Relaxed structures: SrPdCdGa2

In SrPdCdGa2, every Sr atom was replaced by Na, Ca or Ba. Each began in the structure of SrPdCdGa2, and the atoms and the lattice relaxed within its symmetry.

NaPdCdGa2 (P4/nmm), held on the lattice of SrPdCdGa2, relaxed in PBEsol (GPAW):
{"group": "P4/nmm", "origin": 2, "cell": {"a": 4.405, "c": 10.903}, "sites": [["Cd", "2a", 0.25, 0.75, 0], ["Ga", "2b", 0.25, 0.75, 0.5], ["Ga", "2c", 0.25, 0.25, 0.838], ["Na", "2c", 0.25, 0.25, 0.2679], ["Pd", "2c", 0.25, 0.25, 0.6129]]}
